Computed properties of Ba2Ag2ZnO2Te2 (I4/mmm)

This crystal was derived from Ba2Ag2CoO2Se2 (I4/mmm) by replacing Co by Zn, then replacing Se by Te.

The geometry is from HSE06 (our DFT code, 420 eV cutoff) under symmetry constraints. Values from r2SCAN (our DFT code) and LDA+U (VASP; U = 7.5 eV on Zn d) follow a separate relaxation.

Computing times, on virtual CPUs of a shared AMD EPYC server
Method | k-points | One run
HSE06 (our DFT code) | 6×6×6 | 56 s on 6 CPUs
r2SCAN (our DFT code) | 6×6×6 | 55 s on 1 CPU
LDA+U (VASP) | 6×6×6 | not given
r2SCAN+D3(BJ) (our DFT code) | 6×6×6 | 33 s on 1 CPU
TASK (VASP) | 6×6×6 | not given
M08-HX (VASP) | 3×3×3 | not given
One run is the wall time to compute the 9-atom cell from scratch, at fixed geometry with those k-points, plus any analysis of its bands, orbitals and charges, which differs between methods.

A machine-learned potential finds that this structure, once disturbed, distorts and gains at least 34 meV per atom. Spin-orbit coupling is left out of the properties listed below, though the crystal holds Te.

The crystal is tetragonal (I4/mmm). Its primitive cell in extended XYZ format, in Å:
9
Lattice="-4.3348 0 0 0 4.3348 0 2.1674 -2.1674 -10.6531" pbc="T T T"
O 0 2.167 0
O -2.167 0 0
Zn 0 0 0
Te -2.167 2.167 -7.218
Te 0 0 -3.435
Ag -2.167 0 -5.327
Ag 0 2.167 -5.327
Ba -2.167 2.167 -1.715
Ba 0 0 -8.938

Ba has 4 O at 2.76 Å; Zn has 4 O at 2.17 Å.

Property | Method and value
Band gap (eV) | HSE06 gives 0.85, r2SCAN gives 0.36, LDA+U gives 0.03
Formation energy (eV/atom) | HSE06 gives −1.418, r2SCAN gives −1.478
Volume per atom (Å³) | HSE06 gives 22.24, r2SCAN gives 22.28, LDA+U gives 20.35
Harmonic-mean electron mass (m_e) | r2SCAN gives 0.119
Harmonic-mean hole mass (m_e) | r2SCAN gives 0.27

M08-HX typically makes a semiconductor's gap 2.1 eV too wide. The hybrid M08-HX in the program VASP disagrees on the band gap, giving 3.91 eV.

At 0 K, PBEsol in our DFT code finds no imaginary vibration at the zone centre, though the machine-learned potential SevenNet-0+D3(BJ) finds it unstable, with imaginary vibration in a supercell of 36 atoms (down to 311i cm⁻¹).